Relaxed structures: NaTlO2

In NaTlO2, one Tl atom in 7 was replaced by Cd or In. All runs used one cell of 28 atoms, in which the atoms and the lattice relaxed.

Cd substituting for Tl in NaTlO2 (R-3m), 1 in 7, spin-polarized, relaxed in PBEsol (Quantum ESPRESSO):
{"group": "R-3", "cell": {"a": 8.882, "c": 16.488}, "sites": [["Cd", "3a", 0, 0, 0], ["Na", "3b", 0, 0, 0.5], ["Na", "18f", 0.0474, 0.2364, 0.1657], ["O", "6c", 0, 0, 0.2588], ["O", "18f", 0.048, 0.2382, 0.9251], ["O", "18f", 0.049, 0.2384, 0.4087], ["Tl", "18f", 0.0485, 0.2395, 0.6664]]}

In substituting for Tl in NaTlO2 (R-3m), 1 in 7, relaxed in PBEsol (Quantum ESPRESSO):
{"group": "R-3", "cell": {"a": 8.861, "c": 16.488}, "sites": [["In", "3a", 0, 0, 0], ["Na", "3b", 0, 0, 0.5], ["Na", "18f", 0.0455, 0.8082, 0.167], ["O", "6c", 0, 0, 0.2588], ["O", "18f", 0.0458, 0.8171, 0.9267], ["O", "18f", 0.0495, 0.8102, 0.4088], ["Tl", "18f", 0.0493, 0.8095, 0.6662]]}
